Relaxed structures: AlGaAs2

Films of AlGaAs2 with (11-20) faces were cut to different thicknesses. Each has the bulk's composition, and bare surfaces. Indices refer to the conventional cell of the ordered crystal (R3m). On the cubic axes of the simpler crystal in which Ga and Al aren't told apart, (11-20) is of the type {110}. The in-plane lattice was held at the bulk's, and all atoms relaxed.

The (11-20) surface of AlGaAs2 (R3m), 10.0 Å film, relaxed in PBEsol (GPAW):
20
Lattice="6.9643 -0.0005 0 -2.323 6.5686 0 0 0 21.023" pbc="T T F"
As -1.099 3.239 6.254
As 1.219 6.531 6.258
Al 3.749 2.277 6.986
Ga -0.907 5.565 6.958
Ga -0.121 2.544 8.429
Al 2.19 5.839 8.419
As 6.845 0.073 8.508
As 2.21 3.373 8.505
As 3.423 0.057 10.511
Al 3.375 2.533 10.511
As 5.722 3.328 10.511
Ga -1.244 5.808 10.511
As 6.845 0.073 12.515
As 2.21 3.373 12.518
Ga -0.121 2.544 12.594
Al 2.19 5.839 12.604
Al 3.749 2.277 14.037
Ga -0.907 5.565 14.065
As -1.099 3.239 14.769
As 1.219 6.531 14.765
